Relaxed structures: TaSbO5

The Sb and Ta atoms of TaSbO5 were arranged in different patterns on the sites that they share. All patterns used one cell of 21 atoms with 6 of these sites, and the atoms and the lattice relaxed.

TaSbO5 (P1), P1 order with 33% unlike pairs, relaxed in PBEsol (Quantum ESPRESSO):
21
Lattice="3.8917 -3.8325 -0.0453 -2.0227 0.0024 -6.4587 3.8871 7.6604 -0.0481" pbc="T T T"
O 2.841 0.062 -5.694
O 2.895 3.796 -5.664
O -1.021 -0.011 -5.571
O 0.942 -1.903 -5.177
O 0.881 1.922 -5.223
Ta 0.898 0.016 -5.117
O 4.849 1.912 -5.1
Sb 0.919 3.835 -5.126
Ta 4.859 3.833 -5.106
O 0.965 0.02 -3.219
O 0.961 3.612 -3.215
O 4.854 3.934 -3.248
O 4.817 1.922 -1.543
Sb 4.845 0.009 -1.352
Ta 0.977 0.007 -1.321
Sb 4.893 3.828 -1.298
O 4.892 5.755 -1.297
O 0.966 1.909 -1.202
O 6.838 3.792 -0.851
O 2.906 0.004 -0.836
O 2.927 3.881 -0.791
